Relaxed structures: VCoSi

Shear strain was applied to VCoSi between [100] and [010]. The strain is the decrease of the right angle between them, in hundredths of a radian. Only the atoms relaxed in the strained cells.

VCoSi (Pnma), +1.8% shear strain between [100] and [010], relaxed in r2SCAN (VASP):
{"group": "P2_1/c", "cell": {"a": 3.516, "b": 6.771, "c": 5.932, "beta": 91.03}, "sites": [["Co", "4e", 0.2489, 0.5619, 0.8578], ["Si", "4e", 0.2518, 0.6236, 0.2317], ["V", "4e", 0.2487, 0.1774, 0.9758]]}

VCoSi (Pnma), +1.8% shear strain between [100] and [010], relaxed in PBEsol (VASP):
{"group": "P2_1/c", "cell": {"a": 3.52, "b": 6.753, "c": 5.894, "beta": 91.03}, "sites": [["Co", "4e", 0.2488, 0.5608, 0.8573], ["Si", "4e", 0.252, 0.6237, 0.2333], ["V", "4e", 0.2483, 0.1786, 0.9751]]}

VCoSi (Pnma), +3.6% shear strain between [100] and [010], relaxed in r2SCAN (VASP):
{"group": "P2_1/c", "cell": {"a": 3.517, "b": 6.771, "c": 5.932, "beta": 92.06}, "sites": [["Co", "4e", 0.2478, 0.562, 0.8577], ["Si", "4e", 0.2537, 0.6235, 0.2316], ["V", "4e", 0.2473, 0.1775, 0.9756]]}

VCoSi (Pnma), +3.6% shear strain between [100] and [010], relaxed in PBEsol (VASP):
{"group": "P2_1/c", "cell": {"a": 3.521, "b": 6.753, "c": 5.895, "beta": 92.06}, "sites": [["Co", "4e", 0.2477, 0.5609, 0.8572], ["Si", "4e", 0.2541, 0.6236, 0.2332], ["V", "4e", 0.2466, 0.1787, 0.9749]]}

VCoSi (Pnma), +5.4% shear strain between [100] and [010], relaxed in r2SCAN (VASP):
{"group": "P2_1/c", "cell": {"a": 3.517, "b": 6.771, "c": 5.933, "beta": 93.09}, "sites": [["Co", "4e", 0.2467, 0.5621, 0.8575], ["Si", "4e", 0.2556, 0.6233, 0.2315], ["V", "4e", 0.246, 0.1776, 0.9754]]}

VCoSi (Pnma), +5.4% shear strain between [100] and [010], relaxed in PBEsol (VASP):
{"group": "P2_1/c", "cell": {"a": 3.521, "b": 6.753, "c": 5.896, "beta": 93.09}, "sites": [["Co", "4e", 0.2466, 0.561, 0.857], ["Si", "4e", 0.2561, 0.6233, 0.2331], ["V", "4e", 0.2449, 0.1788, 0.9747]]}
